Relaxed structures: Ta3Au

One point defect at a time was put into Ta3Au: Au vacancy; Ta-on-Au antisite. The perfect cell has 32 atoms. Its lattice was held, and the atoms relaxed.

A neutral Au vacancy in Ta3Au (P4/mmm), 32-atom cell, relaxed in r2SCAN (VASP):
{"group": "I4/mmm", "cell": {"a": 9.549, "c": 12.488}, "sites": [["Au", "2b", 0, 0, 0.5], ["Au", "4c", 0, 0.5, 0], ["Au", "8h", 0.2433, 0.2433, 0], ["Ta", "4d", 0, 0.5, 0.25], ["Ta", "4e", 0, 0, 0.253], ["Ta", "8f", 0.25, 0.25, 0.25], ["Ta", "16n", 0, 0.2415, 0.1291], ["Ta", "16n", 0, 0.2501, 0.3734]]}

A neutral Au vacancy in Ta3Au (P4/mmm), 32-atom cell, relaxed in PBEsol (GPAW):
{"group": "I4/mmm", "cell": {"a": 9.504, "c": 12.401}, "sites": [["Au", "2b", 0, 0, 0.5], ["Au", "4c", 0, 0.5, 0], ["Au", "8h", 0.2446, 0.2446, 0], ["Ta", "4d", 0, 0.5, 0.25], ["Ta", "4e", 0, 0, 0.2527], ["Ta", "8f", 0.25, 0.25, 0.25], ["Ta", "16n", 0, 0.2419, 0.1287], ["Ta", "16n", 0, 0.2501, 0.373]]}

A neutral Ta-on-Au antisite in Ta3Au (P4/mmm), 32-atom cell, relaxed in r2SCAN (VASP):
{"group": "I4/mmm", "cell": {"a": 9.549, "c": 12.488}, "sites": [["Au", "2b", 0, 0, 0.5], ["Au", "4c", 0, 0.5, 0], ["Au", "8h", 0.2422, 0.2422, 0], ["Ta", "2a", 0, 0, 0], ["Ta", "4d", 0, 0.5, 0.25], ["Ta", "4e", 0, 0, 0.2531], ["Ta", "8f", 0.25, 0.25, 0.25], ["Ta", "16n", 0, 0.2488, 0.1304], ["Ta", "16n", 0, 0.25, 0.375]]}

A neutral Ta-on-Au antisite in Ta3Au (P4/mmm), 32-atom cell, relaxed in PBEsol (GPAW):
{"group": "I4/mmm", "cell": {"a": 9.504, "c": 12.401}, "sites": [["Au", "2b", 0, 0, 0.5], ["Au", "4c", 0, 0.5, 0], ["Au", "8h", 0.2426, 0.2426, 0], ["Ta", "2a", 0, 0, 0], ["Ta", "4d", 0, 0.5, 0.25], ["Ta", "4e", 0, 0, 0.2535], ["Ta", "8f", 0.25, 0.25, 0.25], ["Ta", "16n", 0, 0.2485, 0.1305], ["Ta", "16n", 0, 0.25, 0.375]]}
